Relaxed structures from a DFT study of Si on N's site in GaN (P63mc)

They can include metastable forms and reference structures, such as a clean host or a free molecule. Learned potentials proposed many of the starting structures, and made any amorphous part.

A periodic cell (Ga36N35Si, charge +2, net moment 3 μB), relaxed in HSE06:
72
Lattice="9.5516 0 0 4.7758 8.2719 0 0 0 10.3689" pbc="T T T"
Ga 4.781 4.6 0.01
Si 9.558 1.843 1.827
N 3.216 1.846 1.947
N 6.339 1.847 1.946
N 7.942 4.619 1.948
N 11.167 4.617 1.945
N 6.38 7.325 1.949
N 12.729 7.323 1.947
N 4.778 4.596 1.961
N 9.553 7.352 1.96
Ga 4.779 0.909 2.603
Ga 3.199 3.685 2.607
Ga 6.36 3.687 2.607
Ga 4.781 6.422 2.607
Ga 7.963 6.436 2.598
Ga 11.138 6.439 2.601
Ga 1.871 0.758 2.741
Ga 7.693 0.764 2.737
Ga 9.552 4.003 2.742
N 4.781 0.919 4.543
N 3.192 3.682 4.547
N 6.37 3.682 4.548
N 4.782 6.433 4.548
N 7.968 6.44 4.542
N 11.146 6.439 4.542
N 1.625 0.905 4.618
N 7.937 0.906 4.617
N 9.556 3.714 4.618
Ga 9.556 1.841 5.181
Ga 3.223 1.866 5.216
Ga 6.339 1.866 5.216
Ga 4.781 4.599 5.199
Ga 7.926 4.619 5.217
Ga 11.187 4.617 5.217
Ga 6.37 7.313 5.216
Ga 12.745 7.314 5.215
Ga 9.556 7.356 5.203
N 3.206 1.851 7.143
N 6.345 1.852 7.143
N 4.776 4.595 7.147
N 7.937 4.609 7.144
N 11.166 4.608 7.144
N 6.368 7.324 7.142
N 12.737 7.324 7.142
N 9.552 7.352 7.146
N 9.552 1.837 7.155
Ga 1.64 0.89 7.688
Ga 7.913 0.891 7.688
Ga 9.551 3.731 7.688
Ga 4.777 0.912 7.791
Ga 3.194 3.682 7.793
Ga 6.359 3.682 7.794
Ga 4.777 6.422 7.794
Ga 7.967 6.438 7.793
Ga 11.138 6.437 7.791
N 1.641 0.896 9.656
N 4.782 0.92 9.739
N 7.923 0.898 9.655
N 3.189 3.68 9.745
N 6.375 3.681 9.746
N 9.556 3.732 9.657
N 4.782 6.439 9.746
N 7.968 6.44 9.74
N 11.147 6.44 9.739
Ga 9.557 1.843 9.829
Ga 3.196 1.843 10.347
Ga 6.367 1.844 10.348
Ga 11.154 4.605 10.348
Ga 12.74 7.351 10.349
Ga 7.96 4.605 10.353
Ga 6.375 7.35 10.354
Ga 9.557 7.357 10.366

A periodic cell (Ga36N35Si, charge +1, net moment 2 μB), relaxed in HSE06:
72
Lattice="9.5516 0 0 4.7758 8.2719 0 0 0 10.3689" pbc="T T T"
Ga 4.782 4.599 0.011
Si 9.551 1.857 1.844
N 3.215 1.847 1.939
N 6.336 1.85 1.943
N 6.384 7.324 1.943
N 4.772 4.601 1.962
N 7.942 4.627 1.952
N 11.151 4.62 1.953
N 12.723 7.337 1.95
N 9.551 7.357 1.958
Ga 4.779 0.915 2.594
Ga 3.184 3.689 2.598
Ga 6.363 3.692 2.599
Ga 4.777 6.433 2.596
Ga 7.966 6.431 2.594
Ga 11.135 6.436 2.599
Ga 1.853 0.768 2.724
Ga 7.713 0.793 2.751
Ga 9.535 3.933 2.77
N 4.779 0.925 4.537
N 3.187 3.689 4.543
N 6.37 3.688 4.546
N 4.778 6.438 4.542
N 7.966 6.446 4.541
N 11.145 6.446 4.543
N 1.626 0.907 4.611
N 7.922 0.905 4.637
N 9.553 3.745 4.663
Ga 3.219 1.87 5.207
Ga 6.335 1.871 5.219
Ga 9.551 1.856 5.161
Ga 4.778 4.603 5.194
Ga 7.926 4.628 5.229
Ga 11.181 4.627 5.226
Ga 6.367 7.321 5.208
Ga 12.741 7.321 5.217
Ga 9.555 7.361 5.199
N 9.555 1.833 7.12
N 3.212 1.855 7.13
N 6.344 1.855 7.142
N 4.776 4.596 7.145
N 6.369 7.319 7.13
N 12.736 7.322 7.141
N 9.553 7.352 7.145
N 7.934 4.608 7.153
N 11.169 4.608 7.152
Ga 1.632 0.895 7.677
Ga 7.929 0.9 7.689
Ga 9.552 3.706 7.7
Ga 4.778 0.915 7.789
Ga 3.193 3.681 7.794
Ga 6.359 3.682 7.799
Ga 4.777 6.425 7.792
Ga 7.965 6.435 7.795
Ga 11.141 6.435 7.798
N 1.673 0.875 9.599
N 7.921 0.89 9.62
N 9.561 3.711 9.64
N 4.79 0.918 9.736
N 3.19 3.677 9.747
N 6.375 3.679 9.749
N 4.784 6.439 9.745
N 7.974 6.428 9.741
N 11.149 6.432 9.745
Ga 9.585 1.799 9.976
Ga 3.189 1.831 10.335
Ga 6.387 1.834 10.34
Ga 6.383 7.359 10.344
Ga 12.739 7.365 10.347
Ga 7.98 4.587 10.355
Ga 11.137 4.589 10.353
Ga 9.559 7.354 10.365

A periodic cell (Ga36N35Si, charge -1), relaxed in HSE06:
72
Lattice="9.5516 0 0 4.7758 8.2719 0 0 0 10.3689" pbc="T T T"
Ga 3.175 1.829 0.001
Ga 6.39 1.829 0.001
Ga 4.783 4.601 0.026
Ga 7.986 4.592 0.002
Ga 11.13 4.594 0
Ga 6.376 7.38 0.003
Ga 9.557 7.357 0.006
Ga 12.737 7.38 0.002
N 3.254 1.835 1.949
N 6.297 1.835 1.95
Si 9.549 1.832 1.911
N 11.175 4.655 1.949
N 4.779 4.597 1.97
N 7.932 4.653 1.95
N 6.406 7.298 1.951
N 12.698 7.292 1.95
N 9.552 7.352 1.963
Ga 4.775 0.914 2.597
Ga 3.176 3.671 2.579
Ga 6.382 3.67 2.58
Ga 7.963 6.434 2.596
Ga 11.14 6.434 2.597
Ga 4.777 6.45 2.581
Ga 1.763 0.825 2.689
Ga 7.787 0.82 2.687
Ga 9.556 3.867 2.686
N 3.192 3.682 4.541
N 6.372 3.681 4.542
N 4.782 6.436 4.543
N 1.655 0.89 4.645
N 4.782 0.917 4.552
N 7.909 0.89 4.644
N 9.558 3.746 4.643
N 7.971 6.441 4.552
N 11.144 6.441 4.552
Ga 9.557 1.842 5.106
Ga 3.217 1.856 5.207
Ga 6.347 1.855 5.206
Ga 4.782 4.6 5.181
Ga 7.941 4.616 5.205
Ga 11.174 4.616 5.206
Ga 6.376 7.327 5.206
Ga 12.739 7.327 5.207
Ga 9.557 7.357 5.198
N 9.552 1.837 7.093
N 3.212 1.858 7.14
N 6.341 1.857 7.139
N 4.777 4.596 7.143
N 7.93 4.61 7.139
N 11.175 4.609 7.139
N 6.366 7.319 7.14
N 12.739 7.319 7.14
N 9.553 7.353 7.148
Ga 1.615 0.907 7.688
Ga 7.938 0.907 7.689
Ga 9.553 3.702 7.687
Ga 4.777 0.919 7.799
Ga 3.192 3.681 7.8
Ga 6.363 3.68 7.799
Ga 4.777 6.427 7.8
Ga 7.961 6.434 7.799
Ga 11.144 6.434 7.799
N 1.653 0.893 9.604
N 7.914 0.894 9.605
N 9.558 3.745 9.602
N 4.782 0.921 9.738
N 3.19 3.68 9.749
N 6.375 3.68 9.748
N 4.782 6.441 9.748
N 7.967 6.439 9.738
N 11.148 6.44 9.738
Ga 9.56 1.846 10.079

A periodic cell (Ga36N35Si, net moment 1 μB), relaxed in HSE06:
72
Lattice="9.5516 0 0 4.7758 8.2719 0 0 0 10.3689" pbc="T T T"
Ga 4.78 4.597 0.015
Ga 9.561 7.359 -0.001
N 6.343 1.839 1.949
Si 9.57 1.855 1.87
N 11.155 4.633 1.948
N 7.917 4.663 1.943
N 6.403 7.277 1.943
N 12.722 7.315 1.948
N 3.209 1.826 1.951
N 4.765 4.583 1.962
N 9.561 7.359 1.958
Ga 4.771 0.915 2.596
Ga 3.169 3.67 2.59
Ga 6.372 3.688 2.588
Ga 4.786 6.424 2.588
Ga 7.974 6.44 2.599
Ga 11.138 6.429 2.596
Ga 1.764 0.752 2.72
Ga 7.74 0.775 2.745
Ga 9.509 3.907 2.711
N 4.791 0.924 4.543
N 3.191 3.682 4.542
N 6.375 3.685 4.542
N 4.787 6.434 4.542
N 11.154 6.447 4.545
N 1.651 0.89 4.644
N 7.93 0.9 4.641
N 9.557 3.747 4.642
N 7.977 6.446 4.55
Ga 9.572 1.854 5.138
Ga 3.222 1.857 5.207
Ga 6.348 1.867 5.213
Ga 4.781 4.598 5.186
Ga 7.939 4.624 5.213
Ga 11.178 4.622 5.207
Ga 6.38 7.321 5.215
Ga 12.75 7.32 5.215
Ga 9.564 7.361 5.197
N 9.557 1.841 7.103
N 3.215 1.856 7.137
N 6.349 1.857 7.14
N 4.778 4.595 7.143
N 7.933 4.613 7.139
N 11.176 4.613 7.136
N 6.37 7.321 7.141
N 12.743 7.325 7.142
N 9.558 7.356 7.145
Ga 1.623 0.904 7.687
Ga 7.943 0.908 7.691
Ga 9.555 3.712 7.685
Ga 4.78 0.92 7.795
Ga 3.192 3.681 7.794
Ga 6.365 3.684 7.796
Ga 4.781 6.425 7.797
Ga 7.967 6.438 7.795
Ga 11.147 6.437 7.795
N 1.655 0.889 9.607
N 7.92 0.897 9.615
N 9.558 3.75 9.603
N 4.786 0.925 9.74
N 3.187 3.678 9.745
N 6.376 3.681 9.746
N 4.784 6.437 9.746
N 7.973 6.443 9.734
N 11.153 6.442 9.739
Ga 9.566 1.85 10.019
Ga 3.177 1.83 10.354
Ga 6.39 1.835 10.35
Ga 7.981 4.6 10.359
Ga 11.133 4.597 10.356
Ga 6.38 7.37 10.359
Ga 12.743 7.374 10.352

A periodic cell (Ga36N35Si, charge +5), relaxed in DD-RSH-CAM:
72
Lattice="9.5516 0 0 4.7758 8.2719 0 0 0 10.3689" pbc="T T T"
Ga 4.775 4.594 0.026
Ga 9.556 7.356 0.045
Ga 3.177 1.868 0.08
Ga 6.376 1.871 0.053
Ga 7.936 4.578 0.079
Ga 11.167 4.576 0.084
Ga 6.34 7.341 0.073
Ga 12.768 7.341 0.053
Si 9.517 1.806 0.813
N 3.195 1.853 2.029
N 6.37 1.855 2.001
N 4.776 4.595 1.966
N 7.94 4.601 2.027
N 11.164 4.601 2.032
N 6.362 7.335 2.023
N 12.752 7.346 2.002
N 9.556 7.355 1.987
Ga 4.792 0.904 2.625
Ga 3.218 3.696 2.636
Ga 6.337 3.692 2.633
Ga 4.775 6.399 2.632
Ga 7.976 6.447 2.618
Ga 11.14 6.458 2.624
Ga 1.81 0.79 2.725
Ga 7.783 0.816 2.7
Ga 9.55 3.945 2.731
N 1.621 0.907 4.646
N 4.794 0.907 4.566
N 7.949 0.913 4.614
N 3.214 3.693 4.567
N 6.346 3.684 4.57
N 4.772 6.411 4.57
N 7.984 6.451 4.558
N 11.142 6.459 4.565
N 9.556 3.711 4.654
Ga 9.55 1.836 5
Ga 3.276 1.893 5.163
Ga 6.321 1.878 5.187
Ga 4.779 4.597 5.244
Ga 7.867 4.648 5.159
Ga 11.242 4.653 5.162
Ga 6.365 7.255 5.161
Ga 12.747 7.293 5.186
Ga 9.56 7.359 5.236
N 9.553 1.839 7.122
N 3.231 1.866 7.138
N 7.898 4.629 7.137
N 11.193 4.622 7.137
N 6.366 7.28 7.137
Ga 1.725 0.83 7.24
N 6.327 1.862 7.163
Ga 9.543 3.836 7.21
N 4.77 4.589 7.189
N 12.737 7.3 7.16
N 9.549 7.35 7.19
Ga 7.827 0.839 7.446
Ga 4.771 0.901 7.845
Ga 3.198 3.683 7.835
Ga 6.345 3.688 7.837
Ga 4.775 6.405 7.837
Ga 7.975 6.441 7.849
Ga 11.125 6.437 7.846
Ga 9.637 1.905 8.985
N 4.772 0.933 9.786
N 3.168 3.668 9.771
N 6.38 3.679 9.77
N 4.783 6.44 9.769
N 7.954 6.429 9.793
N 11.153 6.424 9.788
N 8.188 1.051 10.065
N 1.354 1.058 10.185
N 9.553 3.398 10.21

A periodic cell (Ga36N35Si, charge +4, net moment 1 μB), relaxed in DD-RSH-CAM:
72
Lattice="9.5516 0 0 4.7758 8.2719 0 0 0 10.3689" pbc="T T T"
Si 9.553 0.132 1.489
N 3.19 1.871 1.94
N 6.375 1.874 1.94
N 4.782 4.568 1.948
N 7.948 4.635 1.948
N 11.166 4.625 1.945
N 9.557 7.385 1.942
N 6.205 7.465 1.918
N 12.898 7.464 1.934
Ga 4.782 0.947 2.597
Ga 3.195 3.69 2.615
Ga 6.371 3.693 2.615
Ga 7.987 6.465 2.594
Ga 11.129 6.462 2.592
Ga 9.555 3.965 2.693
Ga 1.819 0.999 2.831
Ga 7.739 0.995 2.837
Ga 4.783 6.238 2.767
N 4.786 0.944 4.53
N 3.197 3.694 4.546
N 6.373 3.695 4.548
N 7.957 6.462 4.514
N 11.164 6.46 4.513
N 9.559 3.697 4.554
N 4.786 6.43 4.623
N 1.617 0.94 4.665
N 7.95 0.941 4.67
Ga 3.243 1.886 5.243
Ga 6.324 1.888 5.246
Ga 9.559 1.875 5.236
Ga 4.784 4.574 5.244
Ga 7.94 4.619 5.201
Ga 11.18 4.617 5.199
Ga 6.387 7.34 5.236
Ga 12.733 7.34 5.236
Ga 9.561 7.385 5.178
N 7.96 4.599 7.134
N 11.15 4.597 7.132
N 9.555 7.367 7.117
N 9.555 1.847 7.175
N 3.216 1.863 7.152
N 6.342 1.865 7.155
N 4.779 4.59 7.166
N 6.383 7.337 7.159
N 12.727 7.337 7.16
Ga 1.642 0.92 7.682
Ga 7.918 0.921 7.681
Ga 9.555 3.71 7.741
Ga 4.78 6.421 7.741
Ga 7.994 6.426 7.748
Ga 11.116 6.425 7.746
Ga 4.78 0.922 7.791
Ga 3.189 3.689 7.794
Ga 6.371 3.69 7.796
N 1.665 0.912 9.646
N 7.906 0.913 9.647
N 4.786 0.926 9.745
N 3.192 3.691 9.746
N 6.379 3.692 9.747
N 9.559 3.662 9.74
N 4.784 6.441 9.721
N 8.009 6.407 9.719
N 11.112 6.407 9.718
Ga 9.562 1.799 9.963
Ga 6.434 7.327 10.14
Ga 12.684 7.326 10.133
Ga 3.206 1.856 10.332
Ga 6.364 1.858 10.333
Ga 11.153 4.578 10.346
Ga 9.56 7.372 10.345
Ga 4.784 4.596 10.354
Ga 7.968 4.581 10.35

A periodic cell (Ga36N35Si, charge +3), relaxed in DD-RSH-CAM:
72
Lattice="9.5516 0 0 4.7758 8.2719 0 0 0 10.3689" pbc="T T T"
Ga 9.568 7.335 0.005
Ga 7.935 4.592 0.129
Si 10.157 2.99 1.567
N 3.329 1.819 1.936
N 6.418 1.856 1.949
N 11.197 4.431 1.896
N 4.72 4.636 1.926
N 12.707 7.317 1.942
N 6.319 7.438 1.934
N 9.562 7.309 1.956
N 7.718 4.769 2.057
Ga 1.666 0.979 2.497
Ga 4.831 0.867 2.593
Ga 3.257 3.635 2.603
Ga 6.219 3.704 2.592
Ga 11.098 6.325 2.569
Ga 4.781 6.451 2.586
Ga 7.894 6.56 2.618
Ga 7.76 0.776 2.681
Ga 8.857 3.752 3.159
N 4.813 0.902 4.533
N 1.586 0.957 4.499
N 3.198 3.667 4.536
N 6.372 3.681 4.549
N 4.784 6.428 4.53
N 11.138 6.407 4.509
N 7.97 0.909 4.567
N 7.949 6.483 4.566
N 9.455 3.723 4.956
Ga 3.219 1.827 5.143
Ga 9.567 1.767 5.216
Ga 6.352 1.857 5.202
Ga 4.765 4.601 5.199
Ga 11.205 4.612 5.173
Ga 9.562 7.349 5.197
Ga 12.738 7.298 5.168
Ga 6.348 7.383 5.16
Ga 7.772 4.747 5.353
N 3.234 1.819 7.082
N 6.365 1.841 7.132
N 4.793 4.58 7.14
N 11.186 4.582 7.147
N 6.38 7.307 7.104
N 9.557 7.324 7.144
N 12.733 7.302 7.103
N 9.565 1.785 7.292
Ga 9.538 3.696 7.264
N 7.903 4.617 7.255
Ga 1.727 0.839 7.688
Ga 7.87 0.833 7.711
Ga 3.223 3.635 7.745
Ga 4.797 0.891 7.77
Ga 6.344 3.651 7.844
Ga 4.787 6.415 7.767
Ga 7.97 6.447 7.843
Ga 11.143 6.419 7.767
N 1.708 0.85 9.631
N 4.825 0.888 9.72
N 7.94 0.857 9.672
Ga 9.597 1.719 9.651
N 3.238 3.634 9.684
N 4.796 6.422 9.719
N 11.158 6.419 9.717
N 6.404 3.655 9.779
N 7.992 6.389 9.78
Ga 3.251 1.81 10.347
N 9.608 3.497 10.315
Ga 11.281 4.624 10.269
Ga 6.398 1.818 10.358
Ga 4.799 4.588 10.351
Ga 6.385 7.328 10.362
Ga 12.762 7.324 10.35

A periodic cell (Ga36N35Si, charge +2, net moment 3 μB), relaxed in DD-RSH-CAM:
72
Lattice="9.5516 0 0 4.7758 8.2719 0 0 0 10.3689" pbc="T T T"
Ga 4.781 4.6 0.011
Si 9.558 1.843 1.816
N 3.214 1.846 1.948
N 6.34 1.847 1.947
N 7.943 4.618 1.949
N 11.166 4.617 1.946
N 12.73 7.324 1.948
N 4.778 4.596 1.963
N 6.38 7.326 1.95
N 9.552 7.352 1.962
Ga 4.779 0.911 2.6
Ga 3.198 3.685 2.607
Ga 6.361 3.687 2.606
Ga 4.781 6.423 2.606
Ga 7.962 6.435 2.595
Ga 11.14 6.439 2.599
Ga 1.877 0.754 2.747
Ga 7.688 0.761 2.744
Ga 9.552 4.011 2.748
N 4.781 0.919 4.542
N 3.192 3.682 4.548
N 6.37 3.682 4.549
N 4.782 6.433 4.549
N 7.969 6.44 4.541
N 11.146 6.44 4.542
N 1.625 0.905 4.623
N 7.936 0.906 4.622
N 9.556 3.715 4.623
Ga 9.556 1.841 5.183
Ga 3.224 1.866 5.216
Ga 6.338 1.867 5.216
Ga 4.781 4.599 5.199
Ga 7.924 4.619 5.217
Ga 11.188 4.618 5.217
Ga 6.37 7.312 5.216
Ga 12.744 7.313 5.216
Ga 9.556 7.356 5.202
N 3.208 1.852 7.143
N 6.343 1.853 7.144
N 4.776 4.594 7.148
N 7.935 4.61 7.144
N 11.168 4.609 7.144
N 6.368 7.322 7.143
N 12.736 7.322 7.142
N 9.552 7.352 7.146
N 9.552 1.837 7.161
Ga 1.643 0.888 7.684
Ga 7.909 0.888 7.684
Ga 9.551 3.735 7.684
Ga 4.777 0.912 7.792
Ga 3.195 3.682 7.794
Ga 6.358 3.683 7.795
Ga 4.777 6.421 7.794
Ga 7.967 6.438 7.794
Ga 11.138 6.438 7.792
N 1.643 0.896 9.652
N 4.782 0.921 9.741
N 7.922 0.898 9.651
N 3.189 3.68 9.747
N 6.375 3.681 9.747
N 9.556 3.734 9.653
N 4.782 6.439 9.747
N 7.968 6.44 9.742
N 11.148 6.44 9.741
Ga 9.557 1.842 9.802
Ga 3.195 1.843 10.347
Ga 6.368 1.844 10.347
Ga 11.153 4.604 10.347
Ga 12.74 7.352 10.348
Ga 7.961 4.604 10.353
Ga 6.375 7.351 10.353
Ga 9.557 7.357 10.366

A periodic cell (Ga36N35Si, charge +1, net moment 2 μB), relaxed in DD-RSH-CAM:
72
Lattice="9.5516 0 0 4.7758 8.2719 0 0 0 10.3689" pbc="T T T"
Ga 4.782 4.599 0.011
Si 9.55 1.856 1.832
N 3.214 1.847 1.94
N 6.337 1.849 1.944
N 6.384 7.326 1.945
N 4.772 4.601 1.963
N 7.943 4.625 1.953
N 11.15 4.619 1.953
N 12.723 7.337 1.951
N 9.551 7.357 1.96
Ga 4.779 0.916 2.592
Ga 3.184 3.689 2.598
Ga 6.364 3.691 2.598
Ga 4.777 6.434 2.596
Ga 7.965 6.431 2.591
Ga 11.136 6.436 2.596
Ga 1.858 0.765 2.732
Ga 7.709 0.79 2.757
Ga 9.537 3.941 2.776
N 4.779 0.924 4.537
N 3.188 3.689 4.544
N 6.37 3.688 4.547
N 4.778 6.438 4.543
N 7.967 6.446 4.54
N 11.145 6.446 4.543
N 1.629 0.906 4.618
N 7.921 0.904 4.643
N 9.553 3.746 4.668
Ga 3.22 1.87 5.208
Ga 6.334 1.87 5.22
Ga 9.551 1.855 5.16
Ga 4.778 4.603 5.194
Ga 7.925 4.628 5.23
Ga 11.182 4.627 5.227
Ga 6.368 7.319 5.209
Ga 12.74 7.319 5.218
Ga 9.555 7.361 5.199
N 9.555 1.833 7.123
N 3.213 1.855 7.131
N 6.342 1.856 7.142
N 4.776 4.596 7.146
N 6.369 7.317 7.132
N 12.736 7.319 7.142
N 9.553 7.352 7.146
N 7.933 4.609 7.153
N 11.17 4.609 7.152
Ga 1.635 0.893 7.673
Ga 7.926 0.898 7.684
Ga 9.552 3.71 7.694
Ga 4.777 0.915 7.79
Ga 3.193 3.682 7.795
Ga 6.359 3.683 7.799
Ga 4.777 6.425 7.793
Ga 7.965 6.435 7.796
Ga 11.141 6.435 7.799
N 1.674 0.875 9.595
N 7.919 0.889 9.614
N 9.561 3.715 9.634
N 4.789 0.919 9.739
N 3.19 3.677 9.748
N 4.784 6.439 9.747
N 7.973 6.429 9.743
N 11.15 6.433 9.746
N 6.375 3.679 9.751
Ga 9.584 1.801 9.952
Ga 3.188 1.831 10.334
Ga 6.387 1.833 10.339
Ga 6.382 7.36 10.343
Ga 12.739 7.367 10.346
Ga 7.981 4.587 10.354
Ga 11.136 4.589 10.351
Ga 9.559 7.354 10.364

A periodic cell (Ga36N35Si, charge -1), relaxed in DD-RSH-CAM:
72
Lattice="9.5516 0 0 4.7758 8.2719 0 0 0 10.3689" pbc="T T T"
Ga 3.175 1.828 0
Ga 6.39 1.828 0.001
Ga 4.783 4.601 0.027
Ga 7.986 4.592 0.001
Ga 11.13 4.594 -0.001
Ga 6.376 7.381 0.002
Ga 9.557 7.356 0.006
Ga 12.737 7.38 0.001
Si 9.549 1.831 1.907
N 3.254 1.834 1.95
N 6.296 1.834 1.951
N 4.779 4.597 1.971
N 7.933 4.653 1.951
N 11.174 4.655 1.95
N 6.406 7.298 1.952
N 12.696 7.292 1.951
N 9.551 7.351 1.964
Ga 4.776 0.915 2.596
Ga 3.175 3.671 2.579
Ga 6.383 3.67 2.58
Ga 7.963 6.434 2.595
Ga 11.14 6.433 2.596
Ga 4.778 6.451 2.581
Ga 1.769 0.822 2.693
Ga 7.782 0.817 2.691
Ga 9.556 3.873 2.69
N 3.193 3.682 4.543
N 6.372 3.681 4.543
N 4.782 6.436 4.544
N 1.657 0.89 4.649
N 4.782 0.917 4.552
N 7.908 0.889 4.647
N 9.558 3.748 4.646
N 7.971 6.441 4.552
N 11.144 6.441 4.552
Ga 9.557 1.842 5.103
Ga 3.218 1.856 5.208
Ga 6.346 1.855 5.207
Ga 4.782 4.6 5.181
Ga 7.941 4.617 5.206
Ga 11.175 4.617 5.207
Ga 6.376 7.326 5.207
Ga 12.738 7.326 5.208
Ga 9.557 7.357 5.198
N 9.552 1.837 7.092
N 3.214 1.858 7.141
N 6.339 1.857 7.14
N 4.777 4.596 7.145
N 7.929 4.61 7.139
N 11.176 4.61 7.14
N 6.366 7.318 7.14
N 12.738 7.318 7.141
N 9.552 7.353 7.15
Ga 1.617 0.906 7.684
Ga 7.936 0.906 7.685
Ga 9.553 3.704 7.682
Ga 4.777 0.919 7.8
Ga 3.192 3.681 7.8
Ga 6.362 3.68 7.799
Ga 4.777 6.427 7.8
Ga 7.961 6.434 7.8
Ga 11.144 6.434 7.8
N 1.655 0.893 9.6
N 7.913 0.894 9.601
N 9.559 3.747 9.598
N 4.783 0.921 9.739
N 6.375 3.68 9.749
N 4.782 6.441 9.75
N 7.967 6.439 9.739
N 11.148 6.44 9.739
N 3.19 3.681 9.75
Ga 9.56 1.846 10.062

A periodic cell (Ga36N35Si, net moment 1 μB), relaxed in DD-RSH-CAM:
72
Lattice="9.5516 0 0 4.7758 8.2719 0 0 0 10.3689" pbc="T T T"
Ga 4.78 4.597 0.017
Ga 9.56 7.359 -0.001
Si 9.57 1.855 1.868
N 7.919 4.661 1.945
N 6.402 7.28 1.946
N 12.721 7.316 1.949
N 3.207 1.825 1.952
N 6.345 1.837 1.95
N 4.765 4.583 1.965
N 11.153 4.632 1.95
N 9.56 7.359 1.96
Ga 4.772 0.918 2.593
Ga 3.167 3.669 2.589
Ga 6.374 3.687 2.587
Ga 4.786 6.426 2.587
Ga 7.971 6.439 2.595
Ga 11.141 6.429 2.592
Ga 1.759 0.755 2.721
Ga 7.744 0.776 2.746
Ga 9.51 3.902 2.712
N 4.791 0.923 4.542
N 3.191 3.682 4.542
N 6.375 3.686 4.542
N 4.787 6.434 4.542
N 7.977 6.446 4.549
N 11.153 6.448 4.543
N 1.653 0.889 4.647
N 7.928 0.899 4.643
N 9.557 3.748 4.646
Ga 9.571 1.853 5.135
Ga 3.223 1.858 5.207
Ga 6.347 1.867 5.213
Ga 4.781 4.598 5.186
Ga 7.938 4.625 5.214
Ga 11.179 4.623 5.207
Ga 6.379 7.319 5.216
Ga 12.749 7.319 5.215
Ga 9.563 7.361 5.197
N 9.557 1.841 7.106
N 3.217 1.857 7.136
N 6.347 1.858 7.139
N 4.778 4.595 7.144
N 7.931 4.614 7.14
N 11.178 4.614 7.137
N 6.369 7.318 7.142
N 12.743 7.323 7.141
N 9.558 7.356 7.146
Ga 1.626 0.902 7.682
Ga 7.939 0.906 7.686
Ga 9.555 3.716 7.681
Ga 4.781 0.92 7.796
Ga 3.193 3.681 7.795
Ga 6.364 3.684 7.796
Ga 4.781 6.425 7.798
Ga 7.968 6.438 7.797
Ga 11.147 6.437 7.796
N 1.656 0.89 9.602
N 7.921 0.897 9.61
N 9.559 3.751 9.599
N 4.787 0.926 9.742
N 3.187 3.679 9.748
N 6.377 3.682 9.748
N 4.784 6.438 9.749
N 7.973 6.443 9.737
N 11.154 6.443 9.741
Ga 9.566 1.85 10.01
Ga 6.393 1.834 10.35
Ga 3.175 1.829 10.354
Ga 7.983 4.599 10.359
Ga 11.132 4.596 10.356
Ga 6.38 7.372 10.359
Ga 12.744 7.376 10.352
